Relaxed structures: AlPS3Se

In AlPS3Se, one Al atom in 6 was replaced by Co or Hg. All runs used one cell of 36 atoms, in which the atoms and the lattice relaxed.

AlPS3Se (P1), relaxed in r2SCAN+rVV10:
36
Lattice="2.7485 8.346 -4.4436 2.7849 -8.5685 -4.3955 -5.5682 -0.2295 -8.8521" pbc="T T T"
S -1.244 -1.912 -14.37
S -1.256 3.726 -14.386
Se 1.399 -1.528 -12.169
S -1.549 6.615 -12.154
S -1.525 -4.661 -12.122
S -1.537 0.977 -12.138
P -2.768 -5.869 -11.017
P -2.781 -0.23 -11.033
P 2.77 -0.227 -11.027
P -2.793 5.408 -11.049
S -4.016 1.018 -9.958
S 1.534 1.022 -9.952
S -1.584 4.152 -9.963
S -1.559 -7.124 -9.931
S 1.546 -4.617 -9.936
S -1.572 -1.486 -9.947
S 3.979 -1.483 -9.94
Al -0.013 -0.233 -8.855
Al -0.025 5.406 -8.871
Al -0.001 -5.871 -8.839
Se -1.374 1.403 -7.758
Se 4.177 1.406 -7.751
S 1.265 -7.366 -7.688
Se -1.362 -4.236 -7.742
S 1.253 -1.728 -7.704
S 1.241 3.911 -7.72
P 0.01 -2.935 -6.599
P -0.003 2.703 -6.615
S 1.219 -4.191 -5.513
S -1.226 -1.686 -5.524
S 1.206 1.448 -5.529
Al 2.777 -2.937 -4.421
Al 2.765 2.701 -4.437
Se 1.416 -1.302 -3.323
Se 1.404 4.336 -3.34
Al 0.004 -0.007 -0.009

AlPS3Se (P1), relaxed in PBE0:
36
Lattice="2.8236 8.5609 -4.4076 2.8314 -8.7932 -4.3858 -5.6865 -0.2587 -8.8033" pbc="T T T"
S -1.271 -2.051 -14.296
S -1.273 3.734 -14.303
S -1.627 -4.808 -12.065
Se 1.49 -1.585 -12.101
S -1.629 0.977 -12.072
S -1.632 6.762 -12.08
P -2.839 -6.045 -10.969
P -2.842 -0.26 -10.976
P 2.829 -0.247 -10.971
P -2.845 5.524 -10.984
S -1.593 -7.261 -9.888
S 1.574 -4.814 -9.89
S -1.596 -1.476 -9.896
S 4.075 -1.463 -9.891
S -4.099 0.958 -9.902
S 1.571 0.971 -9.897
S -1.598 4.308 -9.903
Al -0.01 -6.032 -8.8
Al -0.013 -0.248 -8.808
Al -0.016 5.537 -8.815
S 1.218 -7.571 -7.66
Se -1.336 -4.361 -7.701
S 1.215 -1.786 -7.667
Se -1.339 1.424 -7.708
Se 4.332 1.437 -7.703
S 1.213 3.999 -7.674
P 0.003 -3.023 -6.571
P 0 2.761 -6.578
S 1.249 -4.239 -5.49
S -1.255 -1.805 -5.497
S 1.246 1.545 -5.498
Al 2.832 -3.011 -4.402
Al 2.829 2.774 -4.41
Se 1.506 -1.339 -3.302
Se 1.503 4.446 -3.31
Al 0.003 -0.002 -0.009

Co substituting for Al in AlPS3Se (P1), 1 in 6, spin-polarized, relaxed in r2SCAN:
36
Lattice="2.7824 8.4387 -4.4742 2.8124 -8.6698 -4.442 -5.613 -0.2426 -8.9178" pbc="T T T"
S -1.251 -1.99 -14.46
S -1.269 3.724 -14.512
Se 1.457 -1.558 -12.259
S -1.574 -4.757 -12.235
S -1.573 0.982 -12.238
S -1.631 6.748 -12.204
P -2.792 -5.956 -11.095
P -2.802 -0.245 -11.13
P 2.817 -0.23 -11.124
P -2.81 5.469 -11.117
S 4.105 -1.416 -10.05
S -4.085 0.948 -10.05
S -1.567 -7.179 -9.994
S 1.56 -4.706 -10.039
S -1.577 -1.478 -10.028
S 1.573 0.991 -10.019
S -1.581 4.221 -10.038
Al 0.003 -5.932 -8.917
Co -5.589 -0.244 -8.939
Al -0.001 -0.245 -8.93
Al -0.018 5.464 -8.938
S 1.247 -7.441 -7.769
Se -1.344 -4.291 -7.805
S 1.24 -1.755 -7.761
Se 4.312 1.32 -7.793
Se -1.351 1.395 -7.816
S 1.226 3.949 -7.78
P 0.01 -2.979 -6.654
P -0.003 2.729 -6.673
S 1.241 -4.221 -5.569
S -1.234 -1.746 -5.571
S 1.228 1.497 -5.581
Al 2.8 -2.982 -4.456
Al 2.789 2.738 -4.468
Se 1.464 -1.329 -3.361
Se 1.454 4.403 -3.374

Co substituting for Al in AlPS3Se (P1), 1 in 6, spin-polarized, relaxed in PBEsol:
36
Lattice="2.7361 8.2905 -4.4461 2.7628 -8.5101 -4.4018 -5.5021 -0.2327 -8.8404" pbc="T T T"
S -1.227 3.717 -14.386
S -1.203 -1.888 -14.314
Se 1.383 -1.503 -12.164
S -1.475 -4.673 -12.127
S -1.482 0.973 -12.124
S -1.556 6.65 -12.123
P -2.731 -5.85 -11
P -2.747 -0.238 -11.032
P 2.787 -0.213 -11.032
P -2.751 5.381 -11.03
S -1.552 4.09 -9.96
S -1.545 -7.112 -9.892
S 1.555 -4.56 -9.946
S -1.557 -1.516 -9.935
S -4.008 0.972 -9.925
S 1.57 1.038 -9.923
Co -5.471 -0.236 -8.857
Al 0.004 -0.241 -8.864
Al -0.01 5.372 -8.873
Al 0.007 -5.822 -8.843
Se -1.378 -4.187 -7.759
Se 4.196 1.296 -7.773
Se -1.387 1.392 -7.778
S 1.294 -7.303 -7.706
S 1.287 -1.722 -7.698
S 1.273 3.878 -7.727
P 0.019 -2.923 -6.602
P 0.006 2.682 -6.63
S 1.215 -4.206 -5.518
S -1.192 -1.652 -5.515
S 1.202 1.405 -5.544
S 1.303 7.094 -5.545
Al 2.75 -2.929 -4.413
Al 2.732 2.69 -4.433
Se 1.37 -1.279 -3.361
Se 1.357 4.353 -3.372

Co substituting for Al in AlPS3Se (P1), 1 in 6, spin-polarized, relaxed in r2SCAN+rVV10:
36
Lattice="2.7249 8.2663 -4.4943 2.7711 -8.4921 -4.4504 -5.5174 -0.2261 -8.9488" pbc="T T T"
S -1.25 3.705 -14.563
S -1.228 -1.89 -14.512
S -1.5 -4.649 -12.273
Se 1.388 -1.516 -12.299
S -1.504 0.971 -12.277
S -1.568 6.621 -12.254
P -2.755 -0.228 -11.165
P 2.769 -0.22 -11.158
P -2.768 5.369 -11.16
P -2.738 -5.822 -11.13
S 1.539 -4.56 -10.069
S -1.561 -1.486 -10.058
S -4.015 0.988 -10.082
S 1.547 1.021 -10.052
S -1.571 4.098 -10.073
S -1.544 -7.071 -10.026
Co -5.491 -0.228 -8.971
Al -0.002 -0.239 -8.961
Al -0.025 5.356 -8.973
Al 0.007 -5.809 -8.945
S 1.276 -7.285 -7.788
Se -1.362 -4.195 -7.829
S 1.264 -1.717 -7.785
Se 4.19 1.294 -7.823
Se -1.375 1.373 -7.844
S 1.243 3.873 -7.808
P 0.014 -2.915 -6.673
P -0.005 2.677 -6.697
S 1.217 -4.179 -5.583
S -1.208 -1.66 -5.59
S 1.198 1.421 -5.602
S 1.258 7.063 -5.628
Al 2.756 -2.92 -4.47
Al 2.739 2.679 -4.485
Se 1.395 -1.296 -3.372
Se 1.38 4.315 -3.388

Co substituting for Al in AlPS3Se (P1), 1 in 6, spin-polarized, relaxed in PBE0:
36
Lattice="2.8153 8.509 -4.4509 2.832 -8.743 -4.4292 -5.6533 -0.2544 -8.8738" pbc="T T T"
S -1.269 3.724 -14.456
S -1.248 -2.043 -14.396
S -1.613 -4.82 -12.193
Se 1.494 -1.567 -12.211
S -1.592 0.973 -12.199
S -1.636 6.788 -12.129
P -2.807 -0.253 -11.088
P 2.842 -0.243 -11.076
P -2.817 5.509 -11.068
P -2.812 -6.01 -11.044
S -1.585 -7.223 -9.951
S 1.572 -4.775 -9.996
S -1.569 -1.468 -9.993
S 4.119 -1.424 -10.002
S -4.083 0.945 -10.025
S 1.603 0.97 -9.967
S -1.586 4.275 -9.985
Al 0.003 -5.986 -8.877
Co -5.624 -0.243 -8.918
Al 0.007 -0.249 -8.887
Al -0.014 5.508 -8.893
Se -1.335 -4.334 -7.767
Se -1.331 1.406 -7.775
S 1.228 -7.514 -7.736
S 1.225 -1.781 -7.723
Se 4.37 1.317 -7.737
S 1.213 3.98 -7.734
P 0.005 -3.012 -6.624
P -0.001 2.747 -6.637
S 1.254 -4.236 -5.549
S -1.238 -1.793 -5.539
S 1.242 1.535 -5.547
Al 2.823 -3.002 -4.448
Al 2.817 2.765 -4.445
Se 1.499 4.442 -3.353
Se 1.506 -1.339 -3.343

Co substituting for Al in AlPS3Se (P1), 1 in 6, spin-polarized, relaxed in HSE06:
36
Lattice="2.8197 8.5232 -4.4516 2.8365 -8.7586 -4.4317 -5.6615 -0.2558 -8.8765" pbc="T T T"
S -1.271 3.726 -14.459
S -1.25 -2.051 -14.402
S -1.619 -4.829 -12.198
Se 1.5 -1.571 -12.216
S -1.596 0.973 -12.204
S -1.641 6.796 -12.133
P -2.811 -0.254 -11.091
P 2.846 -0.245 -11.08
P -2.82 5.517 -11.071
P -2.817 -6.021 -11.047
S -1.587 -7.233 -9.955
S 1.574 -4.787 -10
S -1.57 -1.469 -9.996
S 4.125 -1.424 -10.006
S -4.088 0.942 -10.028
S 1.605 0.967 -9.971
S -1.588 4.283 -9.987
Al 0.003 -5.998 -8.881
Co -5.632 -0.244 -8.919
Al 0.007 -0.25 -8.89
Al -0.014 5.516 -8.896
Se -1.333 -4.343 -7.77
Se -1.329 1.407 -7.778
S 1.227 -7.527 -7.739
S 1.224 -1.784 -7.725
Se 4.379 1.319 -7.739
S 1.213 3.988 -7.736
P 0.005 -3.017 -6.627
P -0.001 2.751 -6.639
S 1.256 -4.24 -5.551
S -1.241 -1.799 -5.542
S 1.244 1.54 -5.549
Al 2.827 -3.008 -4.451
Al 2.821 2.769 -4.446
Se 1.505 4.447 -3.352
Se 1.513 -1.342 -3.344

Hg substituting for Al in AlPS3Se (P1), 1 in 6, relaxed in r2SCAN:
36
Lattice="2.8013 8.52 -4.4714 2.8263 -8.7457 -4.4275 -5.6654 -0.2407 -8.9132" pbc="T T T"
Hg -0.031 -0.472 -17.763
S -1.222 -2.034 -14.508
S -1.267 3.839 -14.426
Al -2.804 2.511 -13.384
Se 1.376 -1.57 -12.341
S -1.516 0.95 -12.346
S -1.615 -4.707 -12.201
S -1.485 6.502 -12.195
P -2.859 -5.908 -11.089
P 2.74 -0.29 -11.139
P -2.769 -0.165 -11.146
P -2.786 5.419 -11.09
S 3.849 -1.596 -10.088
S -3.906 1.144 -10.119
S -1.613 -7.18 -10.046
S 1.569 -4.771 -9.966
S -1.59 -1.437 -10.024
S 1.53 0.983 -10.045
S -1.619 4.177 -9.934
Al -0.017 -6.012 -8.892
Al -0.02 -0.228 -8.907
Al -0.054 5.493 -8.922
S 1.184 -7.577 -7.76
Se -1.338 -4.343 -7.774
Se -1.35 1.424 -7.765
Se 4.173 1.636 -7.763
S 1.21 -1.754 -7.742
S 1.204 4.004 -7.741
P 0 -2.992 -6.635
P 0.001 2.76 -6.631
S 1.26 -4.203 -5.553
S 1.261 1.533 -5.565
S -1.27 -1.792 -5.541
Al 2.825 -2.94 -4.457
Se 1.511 -1.273 -3.34
Se 1.495 4.362 -3.328

Hg substituting for Al in AlPS3Se (P1), 1 in 6, relaxed in PBEsol:
36
Lattice="2.7574 8.3688 -4.4361 2.7762 -8.581 -4.3781 -5.5619 -0.2307 -8.8227" pbc="T T T"
Hg -0.028 -0.449 -17.608
S -1.181 -1.931 -14.336
S -1.215 3.83 -14.263
Al -2.749 2.473 -13.252
Se 1.295 -1.498 -12.235
S -1.432 0.93 -12.22
S -1.527 -4.638 -12.084
S -1.401 6.403 -12.084
P -2.808 -5.808 -10.972
P 2.712 -0.275 -11.031
P -2.721 -0.162 -11.031
P -2.729 5.334 -10.988
S 3.796 -1.621 -9.991
S -3.827 1.179 -9.995
S -1.592 -7.115 -9.928
S 1.553 -4.613 -9.856
S -1.573 -1.469 -9.912
S 1.54 1.03 -9.924
S -1.588 4.051 -9.841
Al -0.016 -5.896 -8.801
Al -0.012 -0.217 -8.822
Al -0.05 5.412 -8.842
S 1.232 -7.432 -7.682
Se -1.381 -4.234 -7.714
S 1.257 -1.724 -7.671
Se -1.386 1.433 -7.72
Se 4.037 1.613 -7.697
S 1.248 3.94 -7.674
P 0.006 -2.933 -6.571
P 0.006 2.72 -6.573
S 1.226 -4.192 -5.49
S -1.226 -1.691 -5.472
S 1.228 1.447 -5.509
Al 2.773 -2.894 -4.408
Se 1.417 -1.236 -3.321
Se 1.406 4.31 -3.319

Hg substituting for Al in AlPS3Se (P1), 1 in 6, relaxed in r2SCAN+rVV10:
36
Lattice="2.7428 8.342 -4.4899 2.7878 -8.5619 -4.4309 -5.5681 -0.2212 -8.9358" pbc="T T T"
Hg -0.032 -0.45 -17.824
S -1.201 -1.926 -14.542
S -1.24 3.815 -14.466
Al -2.76 2.476 -13.422
Se 1.313 -1.518 -12.372
S -1.455 0.945 -12.368
S -1.541 -4.609 -12.234
S -1.417 6.402 -12.213
P 2.702 -0.279 -11.162
P -2.727 -0.146 -11.168
P -2.805 -5.782 -11.113
P -2.74 5.334 -11.124
S -1.582 -7.076 -10.07
S 3.784 -1.613 -10.117
S 1.517 1.013 -10.061
S -3.844 1.185 -10.147
S 1.544 -4.616 -9.994
S -1.577 -1.44 -10.042
S -1.603 4.061 -9.97
Al -0.059 5.388 -8.952
Al -0.009 -5.886 -8.912
Al -0.015 -0.22 -8.929
S 1.224 -7.408 -7.763
Se -1.355 -4.243 -7.794
S 1.239 -1.717 -7.761
Se -1.375 1.397 -7.786
Se 4.048 1.594 -7.778
S 1.219 3.921 -7.769
P 0.009 -2.929 -6.649
P -0.007 2.708 -6.65
S 1.24 -4.166 -5.568
S 1.222 1.459 -5.573
S -1.23 -1.704 -5.548
Al 2.78 -2.884 -4.465
Se 1.424 4.296 -3.357
Se 1.437 -1.248 -3.342
